Crystal record: Rb2AcYTe4 (P2/m)

Rb2AcYTe4 was derived from Rb2AcYSe4 (P2/m) by replacing Se by Te.

How was it computed?
We optimised the atoms and lattice with plane-wave r2SCAN in our DFT code, keeping the symmetry. We then ran the hybrid HSE06 (our DFT code) and AM05+SOC (VASP) on the result. For comparison we relaxed it with PBEsol (our DFT code).

Computing times, on virtual CPUs of a shared AMD EPYC server
Method | k-points | One run
r2SCAN (our DFT code) | 4×6×3 | 1.7 min on 1 CPU
PBEsol (our DFT code) | 4×6×3 | 81 s on 1 CPU
AM05+SOC (VASP) | 4×6×3 | not given
r2SCAN (our DFT code, second run) | 4×6×3 | 65 s on 1 CPU
rMGGAC (VASP) | 4×6×3 | not given
HSE06 (our DFT code) | 2×3×2 | 54 s on 2 CPUs
TPSSh (VASP) | 2×3×2 | not given
One run is the wall time to compute the 8-atom cell from scratch, at fixed geometry with those k-points, plus any analysis of its bands, orbitals and charges, which differs between methods.

Where are the atoms?
The crystal is monoclinic (P2/m). Its primitive cell in fractional coordinates:
a, b, c = 8.16, 4.701, 8.944 Å; α, β, γ = 90°, 107.61°, 90°
Te 0.2185 0 0.7024
Te 0.7815 0 0.2976
Te 0.2459 0.5 0.2894
Te 0.7541 0.5 0.7106
Rb 0 0 0
Rb 0.5 0.5 0
Y 0 0.5 0.5
Ac 0.5 0 0.5

Rb has 6 Te at 3.62 to 3.77 Å; Ac has 6 Te at 3.32 to 3.33 Å; Y has 6 Te at 3.14 to 3.17 Å.

What does the calculation predict?
Band gap (eV): r2SCAN gives 1.94, HSE06 gives 2.27, PBEsol gives 1.42, AM05+SOC gives 1.27
Formation energy (eV/atom): r2SCAN gives −1.714, PBEsol gives −1.409
Volume per atom (Å³): r2SCAN gives 40.88, PBEsol gives 39.09
Mean static permittivity: r2SCAN gives 11.6, PBEsol gives 13.1
Bulk modulus (GPa): PBEsol gives 27
Harmonic-mean hole mass (m_e): r2SCAN gives 0.45, PBEsol gives 0.39
Mean electronic permittivity: r2SCAN gives 5.36, PBEsol gives 6.29
Shear modulus (GPa): PBEsol gives 16
Debye temperature from elasticity (K): PBEsol gives 167

In r2SCAN the gap is nearly direct; the valence edge is mainly Te p; the conduction edge is mainly Y d and Ac d.

What is known of its stability?
At 0 K, r2SCAN finds no imaginary vibration at the zone centre.